Bi4SO3Te2 (C222)

This crystal was derived from Bi2O2Te (I4/mmm) by replacing 25% of the O by S in an ordered pattern.

How was it computed?
r2SCAN: meta-GGA DFT (VASP), gave the structure
PBEsol: plane-wave DFT (VASP), relaxed for itself
SevenNet-l3i5: machine-learned potential, relaxed for itself

Computing times, on virtual CPUs of a shared Intel Xeon server
Method | k-points | One run
r2SCAN (VASP) | 6×6×6 | 3.6 min on 8 CPUs
PBEsol (VASP) | 6×6×6 | 2.4 min on 4 CPUs
rMS-RPBEl (VASP) | 6×6×6 | 4.6 min on 4 CPUs
HSE06 (VASP) | 6×6×6 | 47 min on 16 CPUs
SevenNet-l3i5 | n/a | under 1 s on 1 CPU
One run is the wall time to compute the 10-atom cell from scratch, at fixed geometry with those k-points, plus any analysis of its bands, orbitals and charges, which differs between methods. HSE06 (VASP) takes its exact exchange from every second k-point along each axis.

A machine-learned potential finds that this structure, once disturbed, distorts and gains at least 57 meV per atom. The formation energy's elemental references include the S8 molecule. The density of states is a broadened average over interpolated bands, and can be 20% or more from the value at the Fermi level itself.

Where are the atoms?
Orthorhombic, C222 (No. 21), with a = 5.868 Å, b = 12.903 Å, c = 5.871 Å
S 2b (0, 1/2, 0)
O 2d (0, 0, 1/2), 2a (0, 0, 0), 2c (0, 1/2, 1/2)
Te 4k (1/4, 3/4, 0.245)
Bi 8l (0.231, 0.1010, 0.271)

What does the calculation predict?
Property | r2SCAN | PBEsol | SevenNet-l3i5
Formation energy (eV/atom) | −0.679 | −0.684 | −0.648
Volume per atom (Å³) | 22.22 | 21.54 | 22.14
Density of states within 0.4 eV of E_F (states/eV per atom) | 0.10 | 0.14 | n/a

It has no band gap in r2SCAN, and the states at the Fermi level are mainly Te p.

What is known of its stability?
At 0 K, SevenNet-l3i5 finds it unstable, with imaginary vibration at the zone centre (down to 55i cm⁻¹).